Computed properties of Cu2SSe (P3m1)

The starting structure is that of CuS (P6_3/mmc), with half of the S replaced by Se in one ordered arrangement.

VASP relaxed the cell in LDA, with PBE PAW potentials (S, Cu, Se), a 500 eV cutoff, Gaussian smearing of 0.1 eV. A copy was also relaxed with the machine-learned potential PET-OMat-S.

Computing times, on virtual CPUs of a shared server
Method | k-points | One run
LDA (VASP) | 10×10×2 | 3.7 min on 2 CPUs
PET-OMat-S | n/a | under 1 s on 1 CPU
One run is the wall time to compute the 12-atom cell from scratch, at fixed geometry with those k-points, plus any analysis of its bands, orbitals and charges, which differs between methods.

A machine-learned potential finds that this structure, once disturbed, distorts and gains at least 6 meV per atom. The density of states is a broadened average over interpolated bands, and can be 20% or more from the value at the Fermi level itself. The formation energy's elemental references include the S8 molecule.

data_Cu2SSe
_symmetry_space_group_name_H-M 'P3m1'
_symmetry_Int_Tables_number 156
_cell_length_a 3.785
_cell_length_b 3.785
_cell_length_c 16.644
_cell_angle_alpha 90
_cell_angle_beta 90
_cell_angle_gamma 120
loop_
_atom_site_label
_atom_site_fract_x
_atom_site_fract_y
_atom_site_fract_z
S1 0 0 0.4304
S2 0.6667 0.3333 0.7492
S3 0.3333 0.6667 0.2579
Cu1 0.3333 0.6667 0.3951
Cu2 0.6667 0.3333 0.8837
Cu3 0.6667 0.3333 0.6143
Cu4 0.3333 0.6667 0.1232
Cu5 0.6667 0.3333 0.241
Cu6 0.3333 0.6667 0.7366
Se1 0 0 0.9301
Se2 0 0 0.5655
Se3 0 0 0.0731

At 0 K, PET-OMat-S finds it unstable, with imaginary vibration at the zone centre (down to 38i cm⁻¹).

Property | Method and value
Formation energy (eV/atom) | LDA gives −0.223, PET-OMat-S gives −0.169
Volume per atom (Å³) | LDA gives 17.21, PET-OMat-S gives 18.58
Density of states within 0.4 eV of E_F (states/eV per atom) | LDA gives 0.30

It has no band gap in LDA.